VOsC2 (Pnma)

The starting structure is that of ScOsB2 (Pnma), with Sc replaced by V, and B replaced by C.

VASP relaxed the atoms and the lattice in PBE, with PBE PAW potentials (C, V_pv, Os), a 520 eV cutoff, Gaussian smearing of 0.1 eV and 4×6×4 k-points along the computed cell's own vectors. The spins are collinear and spin–orbit coupling is left out, so no moment has an orbital part. An atom's moment is the part within a sphere round it, so the atoms' moments needn't add up to the cell's.

Computing times, on virtual CPUs of a shared Intel Xeon server
Method | k-points | Work | Runs | Total CPU time
PBE (VASP) | 4×6×4 | 1 cell of 16 atoms, relaxed | 6 | 78 min
A total includes any relaxation, mostly from another method's geometry, and further runs for band edges, spin states, other properties or references, whose cells and meshes can differ.

The atoms moved far, or the cell changed much in shape, as it relaxed. So its bonds may not be those of the starting structure. The PBE formation energy is against the pure elements, each relaxed by the same method, and has no fitted corrections. In a test on known compounds, such values lay typically 0.05 eV per atom from measured enthalpies, and over 0.18 in one case of ten.

The crystal is orthorhombic (Pnma). Its 16-atom cell in POSCAR format:
VOsC2
1.0
6.0156 0 0
0 4.2475 0
0 0 6.3632
C V Os
8 4 4
Direct
0.2132 0.0805 0.3647
0.7132 0.4195 0.1353
0.7868 0.5805 0.6353
0.2868 0.9195 0.8647
0.7868 0.9195 0.6353
0.2868 0.5805 0.8647
0.2132 0.4195 0.3647
0.7132 0.0805 0.1353
0.0421 0.25 0.6411
0.5421 0.25 0.8589
0.9579 0.75 0.3589
0.4579 0.75 0.1411
0.1441 0.25 0.0528
0.6441 0.25 0.4472
0.8559 0.75 0.9472
0.3559 0.75 0.5528

Spin moments in μB, in the same order of atoms:
PBE: 0.00 0.00 0.00 0.00 0.00 0.00 0.00 0.00 0.00 0.00 0.00 0.00 0.00 0.00 0.00 0.00

Net spin moment of the 16-atom cell: PBE gives 0.00 μB
Formation energy: PBE gives 0.361 eV/atom
Volume: PBE gives 10.16 Å³ per atom

In PBE the state given has no atom with a moment of 0.1 μB or more, and no gap or one of under 0.1 eV. Its spins started with sizes of 2.5 μB on V. The crystal was first relaxed from a start with parallel spins, and two other patterns of signs were then tried at that geometry. Both ended with much the same moments as the first. An order that wasn't tried may lie lower. The relaxation kept the symmetry of the atoms and their starting spins. Any distortions of under 0.02 Å were then averaged out.

As the formation energy is positive, the crystal is unstable against its elements in this method.